Crystal record: Y2BiC2 (I4/mmm)

This crystal was modelled from Y2BiO2 (I4/mmm) by replacing O by C.

Structure relaxed by r2SCAN in our DFT code. Relaxed separately: the hybrid HSE06 (our DFT code), PBEsol (our DFT code) and the machine-learned potential MACE-MPA-0.

Computing times, on virtual CPUs of a shared Intel Xeon server
Method | k-points | One run
r2SCAN (our DFT code) | 10×10×10 | 83 s on 1 CPU
PBEsol (our DFT code) | 10×10×10 | 50 s on 1 CPU
revTPSS (VASP) | 10×10×10 | not given
rMS-RPBEl (VASP) | 10×10×10 | not given
HSE06 (our DFT code) | 8×8×8 | 76 s on 4 CPUs
MACE-MPA-0 | n/a | under 1 s on 1 CPU
One run is the wall time to compute the 5-atom cell from scratch, at fixed geometry with those k-points, plus any analysis of its bands, orbitals and charges, which differs between methods.

The cell's proportions changed by 25% as it relaxed. A machine-learned potential finds that this structure, once disturbed, distorts and gains at least 750 meV per atom. The formation energy's elemental references include diamond-cubic C. HSE06 tends to make a metal's bands too wide and its moments too large, so a GGA is often nearer to measurement. The density of states is a broadened average over interpolated bands, and can be 20% or more from the value at the Fermi level itself.

Formation energy (eV/atom): r2SCAN gives 0.177, HSE06 gives 0.318, PBEsol gives 0.278, MACE-MPA-0 gives 0.254
Volume per atom (Å³): r2SCAN gives 20.69, HSE06 gives 20.49, PBEsol gives 19.89, MACE-MPA-0 gives 20.69
Density of states at E_F (states/eV per atom): r2SCAN gives 0.30, HSE06 gives 0.28, PBEsol gives 0.31

It has no band gap in r2SCAN, and the states at the Fermi level are mainly C p, Bi p and Y d. It has none in HSE06 either.

At 0 K, r2SCAN finds a vibration that is very soft or unstable. In r2SCAN it is unstable against its elements.

The crystal is tetragonal, I4/mmm (No. 139), with a = 3.637 Å, c = 15.641 Å. Its sites are C 4d (0, 1/2, 1/4); Y 4e (0, 0, 0.3470); Bi 2a (0, 0, 0).